Crystal record: Sc2InGa2N5 (C2/m)

Sc2InGa2N5 was built from Sc2InAl2N5 (C2/m; itself made from ScN by substitution) by replacing Al by Ga.

We optimised the atoms and lattice with plane-wave r2SCAN in our DFT code, keeping the symmetry. For comparison we relaxed it with the hybrid HSE06 (our DFT code) and PBEsol (our DFT code).

Computing times, on virtual CPUs of a shared AMD EPYC server
Method | k-points | One run
r2SCAN (our DFT code) | 8×8×8 | 77 s on 1 CPU
PBEsol (our DFT code) | 8×8×8 | 61 s on 1 CPU
TASK (VASP) | 8×8×8 | not given
HSE06 (our DFT code) | 5×5×5 | 48 s on 2 CPUs
HISS (our DFT code) | 5×5×5 | 48 s on 2 CPUs
One run is the wall time to compute the 10-atom cell from scratch, at fixed geometry with those k-points, plus any analysis of its bands, orbitals and charges, which differs between methods. Semilocal runs correct the energies, forces and stresses of HSE06 (our DFT code) and HISS (our DFT code) for a coarse k-mesh, and a single run's time leaves them out.

The HSE06 k-mesh is coarse, which can put its gap about 0.05 eV off.

The crystal is monoclinic (C2/m). Its primitive cell in extended XYZ format, in Å:
10
Lattice="0 -3.1515 0 -5.1446 1.5757 0.0026 -1.4003 1.5757 -6.7144" pbc="T T T"
N -4.158 1.576 -5.48
N -1.833 0 -4.108
N -4.712 0 -2.604
N -2.387 -1.576 -1.231
N 0 0 0
Ga -3.722 0 -0.656
Ga -2.823 0 -6.056
Sc -0.925 0 -1.932
Sc -5.62 0 -4.78
In -3.272 1.576 -3.356

Band gap (eV): r2SCAN gives 2.36, HSE06 gives 3.16, PBEsol gives 1.90
Formation energy (eV/atom): r2SCAN gives −0.876, HSE06 gives −0.759, PBEsol gives −0.798
Volume per atom (Å³): r2SCAN gives 10.89, HSE06 gives 10.80, PBEsol gives 10.79
Mean static permittivity: PBEsol gives 73.1
Bulk modulus (GPa): PBEsol gives 201
Harmonic-mean electron mass (m_e): r2SCAN gives 0.587, HSE06 gives 0.539, PBEsol gives 0.538

In r2SCAN the gap is indirect; the valence edge is mainly N p; the conduction edge is mainly Sc d.

At 0 K, r2SCAN finds it unstable, with imaginary vibration at the zone centre (down to 34i cm⁻¹), though PBEsol finds no imaginary vibration at the zone centre.